Relaxed structures: Al3PAsSb

In Al3PAsSb, every Al atom was replaced by B or In. Each began in the structure of Al3PAsSb, and the atoms and the lattice relaxed within its symmetry.

Al3PAsSb (P3m1), relaxed in LDA (GPAW):
{"group": "P3m1", "cell": {"a": 4.043, "c": 9.939}, "sites": [["Al", "1a", 0, 0, 0.6881], ["Al", "1b", "1/3", "2/3", 0.9942], ["Al", "1c", "2/3", "1/3", 0.3192], ["As", "1b", "1/3", "2/3", 0.2402], ["P", "1a", 0, 0, 0.9251], ["Sb", "1c", "2/3", "1/3", 0.5831]]}

Al3PAsSb (P3m1), relaxed in optPBE-vdW (VASP):
{"group": "P3m1", "cell": {"a": 4.123, "c": 10.14}, "sites": [["Al", "1a", 0, 0, 0.6888], ["Al", "1b", "1/3", "2/3", 0.9939], ["Al", "1c", "2/3", "1/3", 0.3191], ["As", "1b", "1/3", "2/3", 0.2398], ["P", "1a", 0, 0, 0.9246], ["Sb", "1c", "2/3", "1/3", 0.5839]]}

In3PAsSb (P3m1), relaxed in r2SCAN (VASP):
{"group": "P3m1", "cell": {"a": 4.376, "c": 10.753}, "sites": [["As", "1b", "1/3", "2/3", 0.2409], ["In", "1a", 0, 0, 0.6869], ["In", "1b", "1/3", "2/3", 0.9943], ["In", "1c", "2/3", "1/3", 0.3203], ["P", "1a", 0, 0, 0.9242], ["Sb", "1c", "2/3", "1/3", 0.5834]]}

In3PAsSb (P3m1), relaxed in LDA (GPAW):
{"group": "P3m1", "cell": {"a": 4.305, "c": 10.572}, "sites": [["As", "1b", "1/3", "2/3", 0.2411], ["In", "1a", 0, 0, 0.6865], ["In", "1b", "1/3", "2/3", 0.9941], ["In", "1c", "2/3", "1/3", 0.3207], ["P", "1a", 0, 0, 0.9243], ["Sb", "1c", "2/3", "1/3", 0.5832]]}

In3PAsSb (P3m1), relaxed in optPBE-vdW (VASP):
{"group": "P3m1", "cell": {"a": 4.447, "c": 10.921}, "sites": [["As", "1b", "1/3", "2/3", 0.2408], ["In", "1a", 0, 0, 0.6867], ["In", "1b", "1/3", "2/3", 0.9939], ["In", "1c", "2/3", "1/3", 0.3208], ["P", "1a", 0, 0, 0.9239], ["Sb", "1c", "2/3", "1/3", 0.5839]]}
